Relaxed structures: TaPbSe2

A uniaxial stress strained TaPbSe2 along [11-20]. Positive strain is tensile. The atoms and the rest of the lattice relaxed, so that the only stress is the imposed one.

TaPbSe2 (P-6m2), -1% uniaxial strain along [11-20], relaxed in PBEsol:
{"group": "Amm2", "cell": {"a": 9.354, "b": 3.386, "c": 5.944}, "sites": [["Pb", "2a", 0, 0, 0.3332], ["Se", "4c", 0.3224, 0, 0.333], ["Ta", "2b", 0.5, 0, 0.0007]]}

TaPbSe2 (P-6m2), -1% uniaxial strain along [11-20], relaxed in r2SCAN:
{"group": "Amm2", "cell": {"a": 9.419, "b": 3.432, "c": 6.025}, "sites": [["Pb", "2a", 0, 0, 0.3328], ["Se", "4c", 0.3244, 0, 0.3332], ["Ta", "2b", 0.5, 0, 0.0008]]}

TaPbSe2 (P-6m2), -2% uniaxial strain along [11-20], relaxed in PBEsol:
{"group": "Amm2", "cell": {"a": 9.364, "b": 3.351, "c": 5.963}, "sites": [["Pb", "2a", 0, 0, 0.3343], ["Se", "4c", 0.3221, 0, 0.3323], ["Ta", "2b", 0.5, 0, 0.001]]}

TaPbSe2 (P-6m2), -2% uniaxial strain along [11-20], relaxed in r2SCAN:
{"group": "Amm2", "cell": {"a": 9.43, "b": 3.397, "c": 6.043}, "sites": [["Pb", "2a", 0, 0, 0.3327], ["Se", "4c", 0.3242, 0, 0.333], ["Ta", "2b", 0.5, 0, 0.0014]]}

TaPbSe2 (P-6m2), -3% uniaxial strain along [11-20], relaxed in PBEsol:
{"group": "Amm2", "cell": {"a": 9.375, "b": 3.317, "c": 5.979}, "sites": [["Pb", "2a", 0, 0, 0.3346], ["Se", "4c", 0.3218, 0, 0.3319], ["Ta", "2b", 0.5, 0, 0.0015]]}

TaPbSe2 (P-6m2), -3% uniaxial strain along [11-20], relaxed in r2SCAN:
{"group": "Amm2", "cell": {"a": 9.441, "b": 3.363, "c": 6.06}, "sites": [["Pb", "2a", 0, 0, 0.3329], ["Se", "4c", 0.3239, 0, 0.3326], ["Ta", "2b", 0.5, 0, 0.0019]]}

TaPbSe2 (P-6m2), -3% uniaxial strain along [11-20], other dimensions held, relaxed in PBEsol:
{"group": "Amm2", "cell": {"a": 9.345, "b": 3.317, "c": 5.923}, "sites": [["Pb", "2a", 0, 0, 0.3351], ["Se", "4c", 0.3209, 0, 0.332], ["Ta", "2b", 0.5, 0, 0.0009]]}

TaPbSe2 (P-6m2), -3% uniaxial strain along [11-20], other dimensions held, relaxed in r2SCAN:
{"group": "Amm2", "cell": {"a": 9.409, "b": 3.363, "c": 6.005}, "sites": [["Pb", "2a", 0, 0, 0.3328], ["Se", "4c", 0.323, 0, 0.3328], ["Ta", "2b", 0.5, 0, 0.0015]]}
